Relaxed structures: Mo3Si4C7

In Mo3Si4C7 at 7.5 GPa, every Mo atom was replaced by V or W. Each began in the structure of Mo3Si4C7, and the atoms and the lattice relaxed at 7.5 GPa within its symmetry.

V3Si4C7 (R3m), at 7.5 GPa, relaxed in r2SCAN (VASP):
{"group": "R3m", "cell": {"a": 3.066, "c": 53.958}, "sites": [["C", "3a", 0, 0, 0.0346], ["C", "3a", 0, 0, 0.2257], ["C", "3a", 0, 0, 0.3218], ["C", "3a", 0, 0, 0.4641], ["C", "3a", 0, 0, 0.6094], ["C", "3a", 0, 0, 0.7473], ["C", "3a", 0, 0, 0.8468], ["Si", "3a", 0, 0, 0.1902], ["Si", "3a", 0, 0, 0.2869], ["Si", "3a", 0, 0, 0.7125], ["Si", "3a", 0, 0, 0.9997], ["V", "3a", 0, 0, 0.4286], ["V", "3a", 0, 0, 0.5727], ["V", "3a", 0, 0, 0.8096]]}

V3Si4C7 (R3m), at 7.5 GPa, relaxed in PBEsol (VASP):
{"group": "R3m", "cell": {"a": 3.06, "c": 53.768}, "sites": [["C", "3a", 0, 0, 0.1535], ["C", "3a", 0, 0, 0.2523], ["C", "3a", 0, 0, 0.3909], ["C", "3a", 0, 0, 0.5357], ["C", "3a", 0, 0, 0.6782], ["C", "3a", 0, 0, 0.7743], ["C", "3a", 0, 0, 0.9653], ["Si", "3a", 0, 0, 0.0002], ["Si", "3a", 0, 0, 0.2872], ["Si", "3a", 0, 0, 0.7133], ["Si", "3a", 0, 0, 0.81], ["V", "3a", 0, 0, 0.1905], ["V", "3a", 0, 0, 0.4274], ["V", "3a", 0, 0, 0.5711]]}

W3Si4C7 (R3m), at 7.5 GPa, relaxed in r2SCAN (VASP):
{"group": "R3m", "cell": {"a": 3.061, "c": 57.207}, "sites": [["C", "3a", 0, 0, 0.1507], ["C", "3a", 0, 0, 0.2581], ["C", "3a", 0, 0, 0.388], ["C", "3a", 0, 0, 0.5384], ["C", "3a", 0, 0, 0.6778], ["C", "3a", 0, 0, 0.7742], ["C", "3a", 0, 0, 0.9677], ["Si", "3a", 0, 0, 0.0004], ["Si", "3a", 0, 0, 0.2903], ["Si", "3a", 0, 0, 0.7106], ["Si", "3a", 0, 0, 0.8083], ["W", "3a", 0, 0, 0.1881], ["W", "3a", 0, 0, 0.4245], ["W", "3a", 0, 0, 0.5728]]}

W3Si4C7 (R3m), at 7.5 GPa, relaxed in PBEsol (VASP):
{"group": "R3m", "cell": {"a": 3.051, "c": 57.155}, "sites": [["C", "3a", 0, 0, 0.1509], ["C", "3a", 0, 0, 0.2579], ["C", "3a", 0, 0, 0.3882], ["C", "3a", 0, 0, 0.5383], ["C", "3a", 0, 0, 0.6778], ["C", "3a", 0, 0, 0.7743], ["C", "3a", 0, 0, 0.9676], ["Si", "3a", 0, 0, 0.0004], ["Si", "3a", 0, 0, 0.2903], ["Si", "3a", 0, 0, 0.7107], ["Si", "3a", 0, 0, 0.8083], ["W", "3a", 0, 0, 0.188], ["W", "3a", 0, 0, 0.4245], ["W", "3a", 0, 0, 0.5727]]}
